Computed properties of VCrSnC (P-3m1)

This crystal was modelled from VMnGaC (P63mc) by replacing Mn by Cr, then rearranging the V and Cr atoms into a pattern of space group P-3m1, then replacing Ga by Sn.

PBEsol: plane-wave DFT (VASP), gave the structure
PET-OMat-S: machine-learned potential, relaxed for itself
r2SCAN: meta-GGA DFT (VASP), relaxed for itself

Computing times, on virtual CPUs of a shared Intel Xeon server
Method | k-points | One run
PBEsol (VASP) | 15×15×3 | not given
r2SCAN (VASP) | 15×15×3 | not given
MS-B86bl (VASP) | 15×15×3 | not given
PET-OMat-S | n/a | under 1 s on 1 CPU
PBEsol+DMFT (w2dynamics) | 12×12×4 | 13 min on 8 CPUs
One run is the wall time to compute the 8-atom cell from scratch, at fixed geometry with those k-points, plus any analysis of its bands, orbitals and charges, which differs between methods. DMFT's k-points and times are for primitive cells, which can have fewer atoms, and one run covers its bands and all the iterations of its loop.

The formation energy's elemental references include diamond-cubic C. The density of states is a broadened average over interpolated bands, and can be 20% or more from the value at the Fermi level itself. Bulk VCrSnC (VCrSnC) was computed with parallel spins. At its relaxed geometry under PBEsol, one antiparallel start ends about 15 meV per magnetic atom higher, and no other order was tried.

data_VCrSnC
_symmetry_space_group_name_H-M 'P-3m1'
_symmetry_Int_Tables_number 164
_cell_length_a 3.059
_cell_length_b 3.059
_cell_length_c 12.679
_cell_angle_alpha 90
_cell_angle_beta 90
_cell_angle_gamma 120
loop_
_atom_site_label
_atom_site_fract_x
_atom_site_fract_y
_atom_site_fract_z
C1 0 0 0
C2 0 0 0.5
V1 0.6667 0.3333 0.4203
Cr1 0.6667 0.3333 0.0725
Sn1 0.3333 0.6667 0.2442

Formation energy (eV/atom): PBEsol gives −0.225, PET-OMat-S gives −0.176
Spin moment per atom (μB): PBEsol gives 0.29, r2SCAN gives 0.67
Volume per atom (Å³): PBEsol gives 12.84, PET-OMat-S gives 13.32
Bulk modulus (GPa): PET-OMat-S gives 122
Density of states within 0.4 eV of E_F (states/eV per atom): PBEsol gives 0.85, r2SCAN gives 0.58

It has no band gap in PBEsol, and the states at the Fermi level are mainly Cr d and V d. Dynamical mean-field theory (PBEsol+DMFT in w2dynamics; U = 4.5 eV and J = 0.7 eV on Cr d; U = 4.9 eV and J = 0.64 eV on V d) describes the paramagnet at 600 K. Such results depend on U and J. The paramagnet is a Fermi liquid. It has a mass enhancement of 1.5 and no large unscreened d moment.

At 0 K, PET-OMat-S finds no imaginary vibration in a supercell of 32 atoms.